Relaxed structures: Al6PAsSb4

In Al6PAsSb4, one P atom in 4 was replaced by C, Si or Se. All runs used one cell of 48 atoms, in which the atoms and the lattice relaxed.

Al6PAsSb4 (P1), relaxed in r2SCAN:
48
Lattice="-9.1818 6.335 0.0058 -7.244 -2.1123 -8.2334 -1.9376 -8.4458 8.2377" pbc="T T T"
Al -10.625 -0.001 -7.005
Sb -6.213 -2.113 -5.929
Al -13.83 2.111 -5.603
Sb -9.681 -4.224 -4.496
Sb -9.681 0 -4.496
Al -8.146 -2.112 -4.138
Al -17.328 0 -4.132
Sb -13.047 -2.111 -3.033
Sb -3.865 0 -3.038
Sb -13.047 2.112 -3.032
Al -11.532 -4.223 -2.559
Al -11.532 0 -2.558
Al -11.532 4.224 -2.558
Sb -7.351 -6.335 -1.63
Sb -7.351 -2.111 -1.63
Sb -7.351 2.112 -1.629
Al -5.819 -4.223 -1.227
Al -15 -2.111 -1.222
Al -5.819 0 -1.227
P -10.704 -8.446 -0.302
P -10.704 -4.223 -0.301
P -10.704 0 -0.301
P -10.704 4.223 -0.301
Al -9.453 -6.335 -0.014
Al -9.453 -2.111 -0.013
Al -0.272 0 -0.018
Al -9.453 2.112 -0.013
As -13.906 -6.335 0.991
As -4.724 -4.224 0.986
As -13.906 -2.112 0.991
As -4.724 0 0.986
Al -12.563 -4.223 1.233
Al -3.381 -2.112 1.228
Al -12.563 0 1.233
Sb -8.151 -6.335 2.31
Sb -8.151 -2.112 2.31
Sb -8.151 2.111 2.31
Al -6.586 -8.447 2.629
Al -6.586 -4.223 2.63
Al -6.586 0 2.63
Sb -11.619 -4.223 3.742
Sb -11.619 0 3.742
Al -10.083 -6.334 4.1
Al -10.084 -2.111 4.101
Sb -5.803 -4.222 5.2
Al -4.288 -6.334 5.674
Sb -9.289 -2.111 6.609
Al -7.756 -4.222 7.011

Al6PAsSb4 (P1), relaxed in PBEsol:
48
Lattice="-9.1532 6.3188 0.0072 -7.2203 -2.1069 -8.2086 -1.9324 -8.4236 8.2138" pbc="T T T"
Al -10.589 -0.001 -6.984
Sb -6.187 -2.108 -5.916
Al -13.781 2.105 -5.585
Sb -9.651 -4.213 -4.483
Sb -9.651 0 -4.482
Al -8.115 -2.106 -4.128
Al -17.268 0 -4.122
Sb -13.01 -2.105 -3.02
Sb -3.857 0.001 -3.027
Sb -13.01 2.107 -3.02
Al -11.495 -4.211 -2.548
Al -11.495 0.001 -2.547
Al -11.496 4.213 -2.547
Sb -7.336 -6.318 -1.622
Sb -7.336 -2.106 -1.621
Sb -7.336 2.107 -1.621
Al -5.807 -4.212 -1.221
Al -14.96 -2.105 -1.214
Al -5.807 0.001 -1.221
P -10.668 -8.424 -0.297
P -10.668 -4.212 -0.297
P -10.668 0 -0.296
P -10.668 4.213 -0.296
Al -9.432 -6.318 -0.011
Al -9.432 -2.106 -0.011
Al -0.279 0 -0.017
Al -9.432 2.107 -0.01
As -13.856 -6.319 0.989
As -4.703 -4.213 0.983
As -13.856 -2.106 0.989
As -4.703 0 0.983
Al -12.522 -4.212 1.23
Al -3.369 -2.106 1.224
Al -12.522 0 1.231
Sb -8.12 -6.319 2.298
Sb -8.12 -2.107 2.298
Sb -8.12 2.106 2.299
Al -6.56 -8.425 2.622
Al -6.56 -4.213 2.622
Al -6.56 0 2.623
Sb -11.584 -4.212 3.732
Sb -11.584 0.001 3.732
Al -10.048 -6.318 4.086
Al -10.048 -2.105 4.087
Sb -5.79 -4.211 5.188
Al -4.275 -6.317 5.66
Sb -9.269 -2.105 6.593
Al -7.739 -4.211 6.994

Al6PAsSb4 (P1), relaxed in HSE06:
48
Lattice="-9.1699 6.3274 0.0074 -7.2342 -2.1112 -8.2218 -1.9391 -8.4394 8.2293" pbc="T T T"
Al -10.61 -0.002 -6.994
Sb -6.206 -2.112 -5.92
Al -13.815 2.106 -5.591
Sb -9.669 -4.221 -4.488
Sb -9.668 -0.002 -4.488
Al -8.136 -2.112 -4.131
Al -17.307 -0.004 -4.124
Sb -13.032 -2.112 -3.025
Sb -3.86 0 -3.033
Sb -13.031 2.108 -3.025
Al -11.519 -4.222 -2.554
Al -11.518 -0.002 -2.554
Al -11.517 4.217 -2.554
Sb -7.344 -6.33 -1.626
Sb -7.343 -2.111 -1.626
Sb -7.342 2.109 -1.626
Al -5.814 -4.22 -1.226
Al -14.985 -2.113 -1.219
Al -5.813 -0.001 -1.226
P -10.692 -8.441 -0.299
P -10.691 -4.221 -0.299
P -10.69 -0.002 -0.299
P -10.689 4.218 -0.299
Al -9.443 -6.331 -0.012
Al -9.442 -2.111 -0.012
Al -0.271 0 -0.019
Al -9.441 2.108 -0.012
As -13.893 -6.332 0.995
As -4.721 -4.221 0.987
As -13.892 -2.113 0.995
As -4.72 -0.001 0.987
Al -12.548 -4.222 1.236
Al -3.376 -2.111 1.228
Al -12.547 -0.003 1.235
Sb -8.144 -6.331 2.309
Sb -8.143 -2.112 2.309
Sb -8.142 2.108 2.309
Al -6.583 -8.441 2.631
Al -6.583 -4.222 2.631
Al -6.582 -0.002 2.631
Sb -11.606 -4.222 3.742
Sb -11.605 -0.002 3.742
Al -10.074 -6.332 4.098
Al -10.073 -2.112 4.098
Sb -5.798 -4.22 5.197
Al -4.286 -6.33 5.668
Sb -9.28 -2.111 6.603
Al -7.751 -4.221 7.003

C substituting for P in Al6PAsSb4 (P1), 1 in 4, relaxed in r2SCAN:
48
Lattice="-9.1647 6.2403 -0.005 -7.2414 -2.0824 -8.1873 -1.9239 -8.319 8.1782" pbc="T T T"
Al -10.608 -0.019 -6.994
Sb -6.261 -2.119 -5.974
Al -13.788 2.097 -5.551
Sb -9.677 -4.163 -4.558
Sb -9.674 0.004 -4.479
Al -8.114 -2.093 -4.122
Al -17.269 0.006 -4.142
Sb -13.063 -2.073 -3.045
Sb -3.862 -0.07 -2.997
Sb -12.99 2.148 -2.995
Al -11.495 -4.155 -2.579
Al -11.513 0.016 -2.531
Al -11.404 4.166 -2.198
Sb -7.35 -6.244 -1.627
Sb -7.348 -2.074 -1.618
Sb -7.423 2.114 -1.581
Al -5.783 -4.162 -1.217
Al -15.003 -2.118 -1.219
Al -5.822 0.038 -1.207
P -10.669 -8.43 -0.312
P -10.682 -4.162 -0.31
P -10.665 0.104 -0.302
C -10.713 4.164 -0.309
Al -0.471 -0.36 -0.06
Al -9.628 2.448 -0.06
Al -9.453 -6.3 -0.025
Al -9.46 -2.027 -0.03
As -13.873 -6.245 0.968
As -4.642 -4.107 0.953
As -13.878 -2.087 0.968
Al -3.1 -2.075 0.982
As -4.655 -0.046 0.952
Al -12.532 -4.166 1.236
Al -12.534 0.013 1.183
Sb -8.149 2.115 2.211
Sb -8.111 -6.24 2.281
Sb -8.136 -2.078 2.273
Al -6.572 -8.371 2.604
Al -6.511 -4.14 2.573
Al -6.546 0.013 2.553
Sb -11.598 -0.005 3.695
Sb -11.663 -4.158 3.787
Al -10.04 -6.213 4.071
Al -10.046 -2.102 4.072
Sb -5.789 -4.167 5.148
Al -4.272 -6.272 5.644
Sb -9.352 -2.114 6.597
Al -7.732 -4.157 6.951

C substituting for P in Al6PAsSb4 (P1), 1 in 4, relaxed in PBEsol:
48
Lattice="-9.1327 6.2262 -0.003 -7.2143 -2.0775 -8.1618 -1.9148 -8.2941 8.1498" pbc="T T T"
Al -10.565 -0.02 -6.973
Sb -6.233 -2.115 -5.97
Al -13.732 2.094 -5.533
Sb -9.646 -4.15 -4.55
Sb -9.64 0.004 -4.465
Al -8.077 -2.087 -4.113
Al -17.201 0.012 -4.135
Sb -13.021 -2.064 -3.033
Sb -3.851 -0.077 -2.987
Sb -12.943 2.15 -2.985
Al -11.452 -4.14 -2.569
Al -11.471 0.019 -2.518
Al -11.362 4.159 -2.187
Sb -7.329 -6.224 -1.623
Sb -7.325 -2.068 -1.61
Sb -7.408 2.108 -1.569
Al -5.765 -4.15 -1.211
Al -14.957 -2.108 -1.212
Al -5.808 0.043 -1.199
P -10.618 -8.415 -0.309
P -10.637 -4.149 -0.308
P -10.614 0.118 -0.297
C -10.676 4.156 -0.305
Al -0.482 -0.358 -0.059
Al -9.604 2.447 -0.058
Al -9.426 -6.284 -0.025
Al -9.435 -2.015 -0.031
As -4.613 -4.091 0.95
As -13.813 -6.227 0.96
As -13.819 -2.077 0.963
Al -3.088 -2.069 0.977
As -4.63 -0.051 0.95
Al -12.481 -4.152 1.233
Al -12.483 0.018 1.178
Sb -8.114 2.112 2.19
Sb -8.072 -6.22 2.266
Sb -8.099 -2.072 2.257
Al -6.52 0.016 2.544
Al -6.542 -8.349 2.592
Al -6.479 -4.127 2.563
Sb -11.555 -0.003 3.684
Sb -11.628 -4.143 3.779
Al -9.998 -6.192 4.053
Al -10.002 -2.096 4.058
Sb -5.77 -4.154 5.133
Al -4.256 -6.255 5.628
Sb -9.33 -2.103 6.586
Al -7.713 -4.141 6.93

C substituting for P in Al6PAsSb4 (P1), 1 in 4, relaxed in HSE06:
48
Lattice="-9.1515 6.2318 -0.0013 -7.2294 -2.0821 -8.1744 -1.9261 -8.3101 8.1681" pbc="T T T"
Al -10.589 -0.022 -6.981
Sb -6.253 -2.119 -5.965
Al -13.768 2.091 -5.536
Sb -9.663 -4.161 -4.549
Sb -9.66 0.001 -4.468
Al -8.1 -2.094 -4.113
Al -17.243 0.002 -4.131
Sb -13.048 -2.074 -3.036
Sb -3.857 -0.073 -2.991
Sb -12.972 2.144 -2.986
Al -11.479 -4.153 -2.573
Al -11.497 0.013 -2.524
Al -11.386 4.16 -2.192
Sb -7.342 -6.238 -1.623
Sb -7.339 -2.073 -1.613
Sb -7.415 2.111 -1.576
Al -5.777 -4.159 -1.215
Al -14.985 -2.119 -1.214
Al -5.816 0.038 -1.205
P -10.654 -8.424 -0.307
P -10.668 -4.16 -0.306
P -10.649 0.104 -0.298
C -10.697 4.158 -0.305
Al -0.472 -0.359 -0.06
Al -9.615 2.445 -0.057
Al -9.442 -6.295 -0.023
Al -9.449 -2.026 -0.028
As -13.857 -6.241 0.972
As -4.636 -4.102 0.955
As -13.862 -2.087 0.972
Al -3.094 -2.073 0.981
As -4.649 -0.048 0.954
Al -12.515 -4.164 1.24
Al -12.515 0.01 1.186
Sb -8.14 2.112 2.21
Sb -8.103 -6.235 2.281
Sb -8.127 -2.078 2.272
Al -6.568 -8.365 2.605
Al -6.505 -4.137 2.574
Al -6.541 0.012 2.553
Sb -11.584 -0.008 3.696
Sb -11.651 -4.155 3.789
Al -10.028 -6.209 4.069
Al -10.031 -2.103 4.071
Sb -5.785 -4.164 5.143
Al -4.27 -6.267 5.637
Sb -9.345 -2.114 6.593
Al -7.726 -4.154 6.942

Si substituting for P in Al6PAsSb4 (P1), 1 in 4, relaxed in r2SCAN:
48
Lattice="-9.2265 6.322 -0.0059 -7.2898 -2.1079 -8.2548 -1.9371 -8.4294 8.2482" pbc="T T T"
Al -10.69 0.001 -7.033
Sb -6.239 -2.089 -5.947
Al -13.922 2.098 -5.643
Sb -9.754 -4.212 -4.505
Sb -9.736 -0.004 -4.515
Al -8.176 -2.115 -4.155
Al -17.412 0.011 -4.161
Sb -13.104 -2.109 -3.055
Sb -3.882 0.005 -3.067
Sb -13.128 2.102 -3.081
Al -11.58 -4.219 -2.564
Al -11.581 0.006 -2.572
Al -11.578 4.208 -2.591
Sb -7.389 -6.321 -1.642
Sb -7.381 -2.107 -1.64
Sb -7.378 2.087 -1.632
Al -5.832 -4.217 -1.234
Al -15.054 -2.1 -1.247
Al -5.817 -0.003 -1.237
P -10.753 -8.396 -0.312
P -10.756 -4.214 -0.314
P -10.754 -0.034 -0.315
Si -10.743 4.214 -0.308
Al -9.508 -6.31 -0.03
Al -9.5 -2.118 -0.029
Al -0.286 0.022 -0.019
Al -9.516 2.082 -0.03
As -13.979 -6.321 0.975
As -4.771 -4.23 0.999
As -13.974 -2.106 0.977
As -4.766 0.01 0.999
Al -12.623 -4.216 1.208
Al -3.414 -2.11 1.224
Al -12.623 0 1.216
Sb -8.211 -6.326 2.3
Sb -8.193 -2.107 2.304
Sb -8.196 2.09 2.299
Al -6.611 -8.416 2.629
Al -6.631 -4.228 2.629
Al -6.617 0.007 2.639
Sb -11.676 -4.215 3.709
Sb -11.672 0.002 3.735
Al -10.126 -6.322 4.112
Al -10.119 -2.111 4.108
Sb -5.834 -4.214 5.198
Al -4.291 -6.319 5.688
Sb -9.314 -2.089 6.618
Al -7.79 -4.216 7.014

Si substituting for P in Al6PAsSb4 (P1), 1 in 4, relaxed in PBEsol:
48
Lattice="-9.2007 6.3034 -0.0055 -7.2692 -2.1019 -8.2296 -1.9316 -8.404 8.2227" pbc="T T T"
Al -10.657 0.001 -7.012
Sb -6.215 -2.082 -5.937
Al -13.88 2.09 -5.629
Sb -9.73 -4.199 -4.495
Sb -9.709 -0.005 -4.502
Al -17.359 0.013 -4.152
Al -8.147 -2.11 -4.147
Sb -3.872 0.004 -3.056
Sb -13.097 2.098 -3.073
Sb -13.07 -2.102 -3.043
Al -11.547 -4.207 -2.554
Al -11.549 0.009 -2.563
Al -11.544 4.194 -2.581
Sb -7.376 -6.301 -1.635
Sb -7.366 -2.1 -1.633
Sb -7.365 2.079 -1.621
Al -5.821 -4.204 -1.228
Al -15.017 -2.092 -1.242
Al -5.803 -0.004 -1.232
P -10.72 -8.369 -0.308
P -10.723 -4.201 -0.311
P -10.721 -0.036 -0.313
Si -10.709 4.201 -0.303
Al -9.488 -6.289 -0.03
Al -9.479 -2.113 -0.028
Al -0.294 0.027 -0.016
Al -9.498 2.071 -0.029
As -13.934 -6.303 0.971
As -4.752 -4.217 0.996
As -13.928 -2.098 0.974
As -4.746 0.01 0.996
Al -12.586 -4.203 1.203
Al -3.405 -2.104 1.218
Al -12.584 0.001 1.212
Sb -8.185 -6.309 2.288
Sb -8.164 -2.1 2.291
Sb -8.17 2.082 2.284
Al -6.586 -8.389 2.621
Al -6.61 -4.217 2.622
Al -6.593 0.008 2.633
Sb -11.644 -4.202 3.697
Sb -11.639 0.003 3.724
Al -10.093 -6.303 4.098
Al -10.085 -2.104 4.094
Sb -5.823 -4.201 5.185
Al -4.279 -6.299 5.672
Sb -9.296 -2.081 6.603
Al -7.776 -4.204 6.995

Si substituting for P in Al6PAsSb4 (P1), 1 in 4, relaxed in HSE06:
48
Lattice="-9.2153 6.3159 -0.0028 -7.2795 -2.1077 -8.244 -1.9373 -8.4209 8.238" pbc="T T T"
Al -10.673 -0.001 -7.022
Sb -6.231 -2.089 -5.94
Al -13.907 2.093 -5.632
Sb -9.743 -4.21 -4.497
Sb -9.723 -0.006 -4.507
Al -17.39 0.009 -4.152
Al -8.165 -2.115 -4.149
Sb -3.876 0.004 -3.063
Sb -13.113 2.1 -3.076
Sb -13.089 -2.108 -3.048
Al -11.566 -4.216 -2.56
Al -11.566 0.006 -2.567
Al -11.562 4.203 -2.587
Sb -7.381 -6.314 -1.64
Sb -7.372 -2.105 -1.638
Sb -7.369 2.085 -1.628
Al -5.826 -4.213 -1.234
Al -15.038 -2.098 -1.244
Al -5.809 -0.004 -1.237
P -10.739 -8.389 -0.31
P -10.742 -4.21 -0.312
P -10.739 -0.035 -0.313
Si -10.729 4.21 -0.305
Al -9.496 -6.304 -0.03
Al -9.488 -2.116 -0.028
Al -0.285 0.024 -0.019
Al -9.503 2.079 -0.029
As -13.965 -6.317 0.976
As -4.767 -4.226 0.999
As -13.959 -2.104 0.98
As -4.762 0.009 1.001
Al -12.607 -4.213 1.209
Al -3.41 -2.108 1.224
Al -12.605 0 1.218
Sb -8.204 -6.322 2.299
Sb -8.185 -2.106 2.303
Sb -8.188 2.087 2.298
Al -6.606 -8.409 2.629
Al -6.627 -4.225 2.63
Al -6.613 0.006 2.641
Sb -11.663 -4.212 3.707
Sb -11.659 0.001 3.735
Al -10.114 -6.317 4.109
Al -10.108 -2.109 4.106
Sb -5.829 -4.21 5.193
Al -4.287 -6.313 5.681
Sb -9.306 -2.085 6.612
Al -7.784 -4.212 7.005

Se substituting for P in Al6PAsSb4 (P1), 1 in 4, relaxed in r2SCAN:
48
Lattice="-9.149 6.393 0.006 -7.2167 -2.1295 -8.233 -1.9328 -8.5261 8.2424" pbc="T T T"
Al -10.59 0.015 -7.003
Sb -6.179 -2.122 -5.913
Al -13.784 2.133 -5.62
Sb -9.628 -4.265 -4.476
Sb -9.64 0.003 -4.498
Al -8.12 -2.122 -4.132
Al -17.262 -0.01 -4.122
Sb -12.997 -2.137 -3.031
Sb -3.845 0.02 -3.029
Sb -13.007 2.111 -3.033
Al -11.528 4.258 -2.68
Al -11.491 -0.015 -2.566
Al -11.5 -4.264 -2.549
Sb -7.323 -6.392 -1.616
Sb -7.33 -2.132 -1.62
Sb -7.312 2.125 -1.63
Al -5.813 -4.258 -1.225
Al -14.945 -2.123 -1.214
Al -5.805 -0.012 -1.224
P -10.673 -8.45 -0.3
P -10.664 -4.263 -0.301
P -10.677 -0.07 -0.307
Se -10.642 4.258 -0.298
Al -9.382 -10.458 0.008
Al -9.438 -6.356 -0.008
Al -9.445 -2.166 -0.01
Al -9.382 1.934 0.001
As -13.85 -6.388 0.999
As -4.706 -4.274 0.984
As -13.852 -2.137 0.998
As -4.701 0.008 0.984
Al -12.522 -4.26 1.226
Al -12.525 -0.014 1.237
Al -3.464 -2.136 1.314
Sb -8.111 -6.395 2.307
Sb -8.116 -2.134 2.303
Sb -8.111 2.121 2.321
Al -6.558 -8.518 2.635
Al -6.572 -4.262 2.636
Al -6.563 -0.012 2.635
Sb -11.542 -4.264 3.727
Sb -11.575 0.001 3.744
Al -10.039 -6.406 4.099
Al -10.044 -2.119 4.099
Sb -5.794 -4.257 5.206
Al -4.275 -6.372 5.676
Sb -9.248 -2.123 6.611
Al -7.742 -4.261 7.031

Se substituting for P in Al6PAsSb4 (P1), 1 in 4, relaxed in PBEsol:
48
Lattice="-9.1174 6.3764 0.006 -7.1903 -2.122 -8.2076 -1.9274 -8.5059 8.221" pbc="T T T"
Al -10.55 0.016 -6.984
Sb -6.152 -2.117 -5.899
Al -13.727 2.13 -5.601
Sb -9.592 -4.254 -4.456
Sb -9.608 0.004 -4.486
Al -8.087 -2.114 -4.12
Al -17.195 -0.011 -4.108
Sb -12.957 -2.13 -3.018
Sb -3.838 0.023 -3.017
Sb -12.968 2.106 -3.02
Al -11.487 4.249 -2.671
Al -11.452 -0.013 -2.555
Al -11.46 -4.253 -2.537
Sb -7.305 -6.376 -1.604
Sb -7.316 -2.125 -1.609
Sb -7.294 2.123 -1.623
Al -5.802 -4.246 -1.219
Al -14.9 -2.117 -1.204
Al -5.793 -0.01 -1.216
P -10.635 -8.43 -0.295
P -10.625 -4.252 -0.295
P -10.64 -0.068 -0.303
Se -10.601 4.248 -0.293
Al -9.36 -10.441 0.013
Al -9.415 -6.34 -0.002
Al -9.424 -2.159 -0.005
Al -9.36 1.94 0.003
As -13.793 -6.372 0.999
As -4.684 -4.264 0.98
As -13.796 -2.132 0.998
As -4.677 0.009 0.98
Al -12.476 -4.249 1.226
Al -12.481 -0.014 1.233
Al -3.449 -2.131 1.315
Sb -8.075 -6.38 2.295
Sb -8.082 -2.128 2.29
Sb -8.076 2.117 2.311
Al -6.53 -8.5 2.63
Al -6.543 -4.25 2.628
Al -6.533 -0.013 2.627
Sb -11.498 -4.255 3.718
Sb -11.537 0.001 3.733
Al -9.998 -6.392 4.087
Al -10.003 -2.113 4.086
Sb -5.78 -4.247 5.193
Al -4.261 -6.356 5.663
Sb -9.224 -2.121 6.597
Al -7.72 -4.251 7.015

Se substituting for P in Al6PAsSb4 (P1), 1 in 4, relaxed in HSE06:
48
Lattice="-9.1403 6.3834 0.0079 -7.2099 -2.129 -8.2225 -1.9346 -8.5162 8.2331" pbc="T T T"
Al -10.578 0.012 -6.992
Sb -6.175 -2.12 -5.906
Al -13.774 2.127 -5.608
Sb -9.62 -4.262 -4.467
Sb -9.63 0.001 -4.491
Al -8.113 -2.122 -4.126
Al -17.248 -0.014 -4.114
Sb -12.987 -2.137 -3.025
Sb -3.842 0.019 -3.024
Sb -12.996 2.106 -3.027
Al -11.516 4.25 -2.675
Al -11.482 -0.018 -2.563
Al -11.491 -4.262 -2.545
Sb -7.319 -6.387 -1.613
Sb -7.325 -2.131 -1.618
Sb -7.306 2.121 -1.628
Al -5.81 -4.255 -1.226
Al -14.935 -2.124 -1.212
Al -5.802 -0.013 -1.223
P -10.667 -8.443 -0.299
P -10.655 -4.26 -0.299
P -10.668 -0.071 -0.305
Se -10.631 4.252 -0.296
Al -9.375 -10.45 0.007
Al -9.431 -6.351 -0.006
Al -9.437 -2.165 -0.01
Al -9.374 1.934 0.003
As -13.842 -6.384 1.001
As -4.706 -4.27 0.985
As -13.842 -2.137 1.001
As -4.699 0.008 0.985
Al -12.51 -4.258 1.227
Al -12.513 -0.016 1.24
Al -3.459 -2.134 1.314
Sb -8.107 -6.389 2.305
Sb -8.112 -2.132 2.3
Sb -8.105 2.118 2.32
Al -6.558 -8.51 2.635
Al -6.57 -4.258 2.636
Al -6.561 -0.013 2.636
Sb -11.533 -4.262 3.725
Sb -11.565 -0.001 3.743
Al -10.033 -6.401 4.095
Al -10.036 -2.119 4.096
Sb -5.79 -4.254 5.201
Al -4.274 -6.367 5.668
Sb -9.242 -2.123 6.604
Al -7.738 -4.258 7.022
